Relaxed structures: In2Ga3AlN6

Biaxial strain was applied to In2Ga3AlN6 in the (001) plane. Positive strain is tensile. Indices refer to the conventional cell of the ordered crystal (Cm). The atoms and the rest of the lattice relaxed, so that the only stress is the imposed one.

In2Ga3AlN6 (Cm), -3% biaxial strain in the (001) plane, relaxed in PBEsol (VASP):
{"group": "Cm", "cell": {"a": 11.703, "b": 3.176, "c": 8.029, "beta": 104.67}, "sites": [["Al", "2a", 0.1118, 0, 0.2358], ["Ga", "2a", 0.0567, 0, 0.598], ["Ga", "2a", 0.2767, 0.5, 0.5474], ["Ga", "2a", 0.3901, 0, 0.2869], ["In", "2a", 0.2213, 0.5, 0.9483], ["In", "2a", 0.4509, 0, 0.8928], ["N", "2a", 0.0202, 0.5, 0.1706], ["N", "2a", 0.0711, 0.5, 0.7363], ["N", "2a", 0.1803, 0, 0.4749], ["N", "2a", 0.2362, 0, 0.1257], ["N", "2a", 0.34, 0.5, 0.7932], ["N", "2a", 0.4047, 0.5, 0.43]]}

In2Ga3AlN6 (Cm), -1.5% biaxial strain in the (001) plane, relaxed in PBEsol (VASP):
{"group": "Cm", "cell": {"a": 11.884, "b": 3.225, "c": 7.944, "beta": 104.88}, "sites": [["Al", "2a", 0.1119, 0, 0.2352], ["Ga", "2a", 0.0566, 0, 0.5977], ["Ga", "2a", 0.2762, 0.5, 0.5465], ["Ga", "2a", 0.3903, 0, 0.2866], ["In", "2a", 0.221, 0.5, 0.9483], ["In", "2a", 0.4498, 0, 0.8907], ["N", "2a", 0.0214, 0.5, 0.1721], ["N", "2a", 0.0705, 0.5, 0.7357], ["N", "2a", 0.1812, 0, 0.4769], ["N", "2a", 0.236, 0, 0.1256], ["N", "2a", 0.3407, 0.5, 0.7953], ["N", "2a", 0.4043, 0.5, 0.4294]]}

In2Ga3AlN6 (Cm), +1.5% biaxial strain in the (001) plane, relaxed in PBEsol (VASP):
{"group": "Cm", "cell": {"a": 12.246, "b": 3.323, "c": 7.773, "beta": 105.36}, "sites": [["Al", "2a", 0.1121, 0, 0.234], ["Ga", "2a", 0.0564, 0, 0.5968], ["Ga", "2a", 0.2755, 0.5, 0.5451], ["Ga", "2a", 0.3906, 0, 0.2858], ["In", "2a", 0.2205, 0.5, 0.9481], ["In", "2a", 0.4478, 0, 0.8867], ["N", "2a", 0.0236, 0.5, 0.1753], ["N", "2a", 0.0694, 0.5, 0.7342], ["N", "2a", 0.1827, 0, 0.4813], ["N", "2a", 0.2356, 0, 0.1249], ["N", "2a", 0.3423, 0.5, 0.7997], ["N", "2a", 0.4036, 0.5, 0.4278]]}

In2Ga3AlN6 (Cm), +3% biaxial strain in the (001) plane, relaxed in PBEsol (VASP):
{"group": "Cm", "cell": {"a": 12.427, "b": 3.372, "c": 7.687, "beta": 105.63}, "sites": [["Al", "2a", 0.1123, 0, 0.2335], ["Ga", "2a", 0.0563, 0, 0.5964], ["Ga", "2a", 0.2752, 0.5, 0.5446], ["Ga", "2a", 0.3907, 0, 0.2855], ["In", "2a", 0.2203, 0.5, 0.9479], ["In", "2a", 0.4469, 0, 0.8848], ["N", "2a", 0.0247, 0.5, 0.177], ["N", "2a", 0.0687, 0.5, 0.7333], ["N", "2a", 0.1834, 0, 0.4836], ["N", "2a", 0.2353, 0, 0.1243], ["N", "2a", 0.3432, 0.5, 0.8022], ["N", "2a", 0.4031, 0.5, 0.4269]]}

In2Ga3AlN6 (Cm), +3% biaxial strain in the (001) plane, other dimensions held, relaxed in PBEsol (VASP):
{"group": "Cm", "cell": {"a": 12.427, "b": 3.372, "c": 7.875, "beta": 105.54}, "sites": [["Al", "2a", 0.1125, 0, 0.234], ["Ga", "2a", 0.0564, 0, 0.597], ["Ga", "2a", 0.2755, 0.5, 0.5459], ["Ga", "2a", 0.3906, 0, 0.2859], ["In", "2a", 0.2206, 0.5, 0.9482], ["In", "2a", 0.4474, 0, 0.8857], ["N", "2a", 0.0238, 0.5, 0.175], ["N", "2a", 0.0693, 0.5, 0.7346], ["N", "2a", 0.1825, 0, 0.4812], ["N", "2a", 0.2355, 0, 0.1242], ["N", "2a", 0.3424, 0.5, 0.8004], ["N", "2a", 0.4035, 0.5, 0.4279]]}
